Tetragonal AuNiP from first principles

This crystal was modelled from RhNiP (P4/nmm) by replacing Rh by Au.

r2SCAN: meta-GGA DFT (our DFT code), gave the structure
PBEsol: plane-wave DFT (our DFT code), relaxed for itself

Computing times, on virtual CPUs of a shared AMD EPYC server
Method | k-points | One run
r2SCAN (our DFT code) | 11×11×7 | 44 s on 1 CPU
PBEsol (our DFT code) | 11×11×7 | 33 s on 1 CPU
revTPSS (VASP) | 11×11×7 | not given
HSE06 (our DFT code) | 9×9×6 | 51 s on 6 CPUs
HISS (our DFT code) | 9×9×6 | 46 s on 6 CPUs
PBEsol+DMFT (w2dynamics) | 12×12×8 | not given
One run is the wall time to compute the 6-atom cell from scratch, at fixed geometry with those k-points, plus any analysis of its bands, orbitals and charges, which differs between methods. DMFT's k-points and times are for primitive cells, which can have fewer atoms, and one run covers its bands and all the iterations of its loop.

A machine-learned potential finds that this structure, once disturbed, distorts and gains at least 117 meV per atom. The properties listed below are for a state with no moment on Ni. The formation energy's elemental references include orthorhombic P. The plasma energy is the unscreened one, from the bands' slopes on the Fermi surface, which was sampled on a fine grid of its own, and not on the k-mesh. It is not the plasmon's energy, which is shifted by transitions between bands. Among metals that have been measured, Drude fits to optical data mostly come within 10% of such values for simple and noble metals. They are up to about 40% lower for transition metals and their compounds, and lower still for strongly correlated ones. The mean over directions is a root mean square. Spin-orbit coupling can matter with Au: in tests on metals with 5d elements, it lowered the plasma energy by 5% typically and 17% at most. The product ρλ of resistivity and mean free path follows from the Fermi surface alone, which was sampled on a fine grid of its own, and not on the k-mesh. It assumes one mean free path λ for all electrons, and gives neither ρ nor λ by itself. The smaller it is, the less resistivity a thin film's or wire's surfaces add. As a guide to real films it is rough: among metals that have been measured, fits to resistivity against thickness match it for some, and are larger for most, at times tenfold. The mean over directions is a harmonic one. Spin-orbit coupling can matter with Au: in tests on W and Pt, it raised ρλ by 10 to 25%.

The crystal is tetragonal, P4/nmm (No. 129, origin choice 1), with a = 3.891 Å, c = 5.692 Å. Its sites are P 2c (0, 1/2, 0.216); Ni 2a (0, 0, 0); Au 2c (1/2, 0, 0.357).

At 0 K, PBEsol finds it unstable against strain.

Property | r2SCAN | PBEsol
Formation energy (eV/atom) | −0.056 | −0.129
Volume per atom (Å³) | 14.36 | 13.97
Drude plasma energy (mean over directions), in eV | 5.66 | 5.56
Resistivity times mean free path, ρλ (mean over directions), in 10⁻¹⁶ Ω m² | 8.50 | 8.76

It has no band gap in r2SCAN. It has none in HSE06 or HISS either. Dynamical mean-field theory (PBEsol+DMFT in w2dynamics; U = 8.5 eV and J = 0.93 eV on Ni d; a static U of 2 eV on P p) describes the paramagnet at 600 K. Such results depend on U and J, and some true Mott insulators stay metals. The paramagnet is a Fermi liquid. It has a mass enhancement of 1.2 and no large unscreened d moment.